Relaxed structures: WMoTe4

One point defect at a time was put into WMoTe4: Mo vacancy; Te interstitial; W interstitial. The perfect cell has 36 atoms. Its lattice was held, and the atoms relaxed.

WMoTe4 (P-3m1), relaxed in rev-vdW-DF2 (VASP):
{"group": "P-3m1", "cell": {"a": 3.535, "c": 28.169}, "sites": [["Mo", "2d", "1/3", "2/3", 0.8752], ["Te", "2d", "1/3", "2/3", 0.0603], ["Te", "2d", "1/3", "2/3", 0.1892], ["Te", "2d", "1/3", "2/3", 0.5605], ["Te", "2d", "1/3", "2/3", 0.69], ["W", "2d", "1/3", "2/3", 0.3748]]}

A neutral Te interstitial in WMoTe4 (P-3m1), 36-atom cell, relaxed in rev-vdW-DF2 (VASP):
37
Lattice="0 6.1228 0 -5.3025 -3.0614 0 0 0 28.1691" pbc="T T T"
Te -4.861 0.78 1.494
Te -1.326 0.776 1.488
Te -3.097 3.835 1.494
Mo -4.868 -1.261 3.29
Mo -3.09 1.794 3.295
Mo -1.333 4.861 3.29
Te -4.87 0.791 5.078
Te -1.319 0.772 5.084
Te -3.111 3.838 5.078
Te -3.167 -0.197 8.053
Te -1.404 2.856 8.053
Te -4.924 2.853 8.349
W -4.943 -0.941 9.95
W -1.647 4.767 9.95
W -2.912 1.692 9.973
Te -4.924 2.853 11.404
Te -3.182 -0.219 11.914
Te -1.392 2.881 11.914
Te -0.414 0.249 14.067
Te -4.749 0.685 16.234
Te -2.958 3.786 16.234
Te -1.219 0.714 16.731
W -4.504 -1.206 18.192
W -3.222 1.87 18.17
W -1.199 4.519 18.192
Te -1.217 0.713 19.81
Te -4.737 0.71 20.088
Te -2.975 3.763 20.088
Te -4.822 -1.302 23.044
Te -1.274 4.842 23.044
Te -3.031 1.76 23.054
Mo -4.816 0.746 24.838
Mo -3.045 3.814 24.838
Mo -1.274 0.746 24.855
Te -4.811 -1.289 26.641
Te -3.051 1.772 26.637
Te -1.28 4.827 26.641

A neutral W interstitial in WMoTe4 (P-3m1), 36-atom cell, relaxed in rev-vdW-DF2 (VASP):
37
Lattice="0 6.1228 0 -5.3025 -3.0614 0 0 0 28.1691" pbc="T T T"
Te -5.293 1.01 1.707
Te -1.759 1.009 1.704
Te -3.525 4.069 1.71
Mo -5.3 -1.033 3.511
Mo -3.529 2.028 3.513
Mo -1.763 5.093 3.512
Te -1.766 1.008 5.319
Te -3.535 4.072 5.317
Te -0.002 4.069 5.313
Te -1.869 -1.023 8.494
Te -3.656 2.036 8.454
Te -0.106 2.048 8.484
W -3.652 -2.074 10.282
W -1.905 1.048 10.279
W -0.087 4.086 10.314
Te -1.905 -0.996 12.074
Te -3.642 2.047 12.144
Te -0.111 2.008 12.095
Te -0.519 3.882 14.961
Te -3.946 -2.223 15.784
Te -2.283 0.831 15.901
W -0.397 2.495 17.226
W -0.404 5.286 17.216
W -3.158 -0.836 18.021
W -3.163 2.498 18.011
Te -1.281 0.831 19.337
Te -4.918 0.839 19.452
Te -3.043 3.882 20.277
Te -5.186 -1.016 23.082
Te -3.413 2.003 23.121
Te -1.618 5.126 23.133
Mo -5.181 0.997 24.926
Mo -1.627 1.034 24.93
Mo -3.426 4.083 24.891
Te -5.172 -1.028 26.735
Te -3.418 2.046 26.715
Te -1.657 5.097 26.713
